Relaxed structures: Mo4Al4B15C

A second C atom was put on B sites at different distances from the first, in C-doped MoAlB4. All runs used one cell of 24 atoms, in which the atoms and the lattice relaxed.

Mo4Al4B15C (Cm), relaxed in r2SCAN:
{"group": "Cm", "cell": {"a": 10.19, "b": 5.906, "c": 8.503, "beta": 126.75}, "sites": [["Al", "2a", 0.2478, 0, 0.4987], ["Al", "2a", 0.2519, 0.5, 0.4934], ["Al", "4b", 0.2517, 0.2428, 0.0064], ["B", "2a", 0.0446, 0, 0.7544], ["B", "2a", 0.046, 0.5, 0.7498], ["B", "2a", 0.2104, 0, 0.7574], ["B", "2a", 0.292, 0.5, 0.2436], ["B", "2a", 0.2922, 0, 0.2469], ["B", "2a", 0.456, 0.5, 0.2441], ["B", "2a", 0.4574, 0, 0.248], ["B", "4b", 0.0459, 0.2504, 0.2545], ["B", "4b", 0.2087, 0.2496, 0.253], ["B", "4b", 0.2861, 0.2585, 0.7451], ["B", "4b", 0.4533, 0.2517, 0.7442], ["C", "2a", 0.2135, 0.5, 0.7642], ["Mo", "2a", 0.003, 0.5, 0.9993], ["Mo", "2a", 0.0054, 0, 0.0054], ["Mo", "4b", 0.4942, 0.2537, 0.4942]]}

Mo4Al4B15C (Cm), relaxed in PBEsol:
{"group": "Cm", "cell": {"a": 10.201, "b": 5.899, "c": 8.458, "beta": 127.07}, "sites": [["Al", "2a", 0.2491, 0.5, 0.5011], ["Al", "2a", 0.2578, 0, 0.5062], ["Al", "4b", 0.2455, 0.2437, 0.994], ["B", "2a", 0.0453, 0, 0.7538], ["B", "2a", 0.0477, 0.5, 0.7555], ["B", "2a", 0.2096, 0, 0.7528], ["B", "2a", 0.2116, 0.5, 0.7557], ["B", "2a", 0.2903, 0, 0.2454], ["B", "2a", 0.2963, 0.5, 0.2495], ["B", "2a", 0.4533, 0, 0.2426], ["B", "4b", 0.0413, 0.2413, 0.2551], ["B", "4b", 0.2094, 0.2485, 0.2558], ["B", "4b", 0.2912, 0.2496, 0.7457], ["B", "4b", 0.4556, 0.2503, 0.7469], ["C", "2a", 0.4494, 0.5, 0.2358], ["Mo", "2a", 0.0035, 0.5, 0.0006], ["Mo", "2a", 0.4994, 0.5, 0.9959], ["Mo", "4b", 0.0003, 0.2524, 0.505]]}

Mo2Al2B7C (Fmm2), close pair, relaxed in r2SCAN:
{"group": "Fmm2", "cell": {"a": 5.872, "b": 10.084, "c": 13.852}, "sites": [["Al", "8c", 0, 0.2442, 0.5039], ["Al", "8d", 0.2366, 0, 0.2443], ["B", "8c", 0, 0.0819, 0.6282], ["B", "8c", 0, 0.0825, 0.3723], ["B", "8c", 0, 0.0826, 0.1244], ["B", "16e", 0.244, 0.1639, 0.8776], ["B", "16e", 0.2493, 0.1683, 0.1239], ["C", "8c", 0, 0.0803, 0.8715], ["Mo", "8c", 0, 0.2494, 0.2465], ["Mo", "8d", 0.2427, 0, 0.5059]]}

Mo2Al2B7C (Fmm2), close pair, relaxed in PBEsol:
{"group": "Fmm2", "cell": {"a": 5.866, "b": 10.096, "c": 13.702}, "sites": [["Al", "8c", 0, 0.2439, 0.9963], ["Al", "8d", 0.2384, 0, 0.2557], ["B", "8c", 0, 0.082, 0.8729], ["B", "8c", 0, 0.0827, 0.1282], ["B", "8c", 0, 0.0829, 0.3745], ["B", "16e", 0.2434, 0.1639, 0.6223], ["B", "16e", 0.2495, 0.1682, 0.3762], ["C", "8c", 0, 0.0791, 0.6279], ["Mo", "8c", 0, 0.2481, 0.7524], ["Mo", "8d", 0.246, 0, 0.9952]]}

Mo2Al2B7C (P1), middle pair, relaxed in r2SCAN:
24
Lattice="-5.8717 0.0004 0.0042 -2.9362 5.0342 0.0021 -2.931 -0.0001 -6.9384" pbc="T T T"
C -8.787 1.697 -5.297
B -7.357 0.839 -5.2
B -4.334 0.889 -5.168
B -5.84 1.71 -5.247
B -8.826 3.357 -5.201
B -5.802 3.406 -5.234
B -7.308 4.227 -5.155
C -10.255 4.214 -5.099
Al -5.842 0.022 -3.431
Mo -7.335 2.507 -3.431
Mo -4.432 2.52 -3.364
Al -5.925 4.999 -3.367
B -1.478 0.798 -1.77
B -4.413 0.814 -1.742
B -5.88 1.67 -1.717
B -2.948 1.675 -1.731
B -5.882 3.315 -1.694
B -2.946 3.33 -1.723
B -7.352 4.192 -1.732
B -4.412 4.187 -1.744
Mo -5.896 0.002 -0.099
Al -1.518 2.481 -0.098
Al -4.371 2.539 -0.032
Mo -5.865 5.025 -0.031

Mo2Al2B7C (P1), middle pair, relaxed in PBEsol:
24
Lattice="-5.8669 0.0004 0.0015 -2.9338 5.0382 0.0007 -2.9317 0 -6.8646" pbc="T T T"
C -8.786 1.694 -5.244
B -5.843 1.704 -5.195
B -5.802 3.403 -5.182
B -7.359 0.832 -5.145
B -4.335 0.884 -5.113
B -8.826 3.351 -5.15
C -10.254 4.213 -5.05
B -7.31 4.223 -5.1
Al -5.838 0.024 -3.397
Mo -7.333 2.503 -3.395
Mo -4.42 2.531 -3.344
Al -5.912 5.007 -3.342
B -4.408 0.819 -1.73
B -1.476 0.804 -1.743
B -5.875 1.674 -1.703
B -2.944 1.68 -1.709
B -5.877 3.323 -1.687
B -2.942 3.338 -1.701
B -7.344 4.199 -1.721
B -4.408 4.193 -1.726
Mo -5.886 0.011 -0.086
Al -1.511 2.487 -0.088
Al -4.371 2.543 -0.034
Mo -5.865 5.022 -0.034

Mo2Al2B7C (Fmm2), far pair, relaxed in r2SCAN:
{"group": "Fmm2", "cell": {"a": 5.86, "b": 13.842, "c": 10.105}, "sites": [["Al", "4a", 0, 0, 0.2537], ["Al", "4a", 0, 0, 0.7413], ["Al", "8b", 0.25, 0.25, 0.0026], ["B", "8c", 0, 0.1234, 0.0783], ["B", "8c", 0, 0.1263, 0.5802], ["B", "8c", 0, 0.1292, 0.4157], ["B", "16e", 0.2411, 0.1227, 0.8359], ["B", "16e", 0.2487, 0.1235, 0.6686], ["C", "8c", 0, 0.131, 0.9172], ["Mo", "8c", 0, 0.2466, 0.2428], ["Mo", "8d", 0.2425, 0, 0.5067]]}

Mo2Al2B7C (Fmm2), far pair, relaxed in PBEsol:
{"group": "Fmm2", "cell": {"a": 5.855, "b": 13.69, "c": 10.115}, "sites": [["Al", "4a", 0, 0, 0.2419], ["Al", "4a", 0, 0, 0.7535], ["Al", "8b", 0.25, 0.25, 0.0028], ["B", "8c", 0, 0.1239, 0.5782], ["B", "8c", 0, 0.1262, 0.0803], ["B", "8c", 0, 0.1291, 0.9156], ["B", "16e", 0.2408, 0.1227, 0.3358], ["B", "16e", 0.2488, 0.1233, 0.1685], ["C", "8c", 0, 0.1311, 0.4173], ["Mo", "8c", 0, 0.2477, 0.7442], ["Mo", "8d", 0.2441, 0, 0.0052]]}
